Relaxed structures: InGaBP3

Films of InGaBP3 with (11-20) faces were cut to different thicknesses. Each has the bulk's composition, and bare surfaces. Indices refer to the conventional cell of the ordered crystal (P3m1). The in-plane lattice was held at the bulk's, and all atoms relaxed.

The (11-20) surface of InGaBP3 (P3m1), 3.7 Å film, relaxed in PBEsol (VASP):
12
Lattice="9.3691 0 0 0 6.453 0 0 0 14.8629" pbc="T T F"
P 8.087 0.998 6.107
P 2.294 3.569 6.191
In 9.329 2.975 7.004
P 5.62 5.61 6.954
B 6.456 0.909 7.125
Ga 3.348 5.299 7.321
Ga 3.348 2.072 7.542
B 6.456 4.136 7.738
P 5.62 2.383 7.909
In 9.329 6.201 7.859
P 2.294 0.343 8.672
P 8.087 4.224 8.756

The (11-20) surface of InGaBP3 (P3m1), 5.6 Å film, relaxed in PBEsol (VASP):
18
Lattice="9.3691 0 0 0 6.453 0 0 0 16.7258" pbc="T T F"
P 7.983 0.955 6.089
P 2.552 3.215 6.196
In 0.031 3.029 6.558
P 5.748 5.525 6.689
Ga 3.413 5.252 6.856
B 6.367 0.935 7.118
P 2.244 0.211 8.363
In 9.015 0.194 8.363
P 5.632 2.294 8.363
Ga 3.18 2.383 8.363
P 8.19 4.317 8.363
B 6.217 4.402 8.363
B 6.367 0.935 9.608
Ga 3.413 5.252 9.87
P 5.748 5.525 10.037
In 0.031 3.029 10.167
P 2.552 3.215 10.53
P 7.983 0.955 10.637

The (11-20) surface of InGaBP3 (P3m1), 7.5 Å film, relaxed in PBEsol (VASP):
24
Lattice="9.3691 0 0 0 6.453 0 0 0 18.5887" pbc="T T F"
P 7.934 0.978 6.018
P 2.526 3.229 6.146
In 0.004 2.997 6.592
P 5.747 5.512 6.862
Ga 3.441 5.18 6.976
B 6.386 0.94 7.156
In 9.176 0.1 8.096
Ga 3.232 2.299 8.209
P 2.336 0.147 8.395
P 5.651 2.23 8.439
P 8.21 4.302 8.392
B 6.256 4.35 8.464
B 6.256 1.123 10.125
P 5.651 5.456 10.15
P 8.21 1.075 10.197
P 2.336 3.374 10.193
Ga 3.232 5.526 10.38
In 9.176 3.326 10.493
B 6.386 4.166 11.433
Ga 3.441 1.954 11.613
P 5.747 2.286 11.727
In 0.004 6.223 11.997
P 2.526 0.003 12.443
P 7.934 4.204 12.571
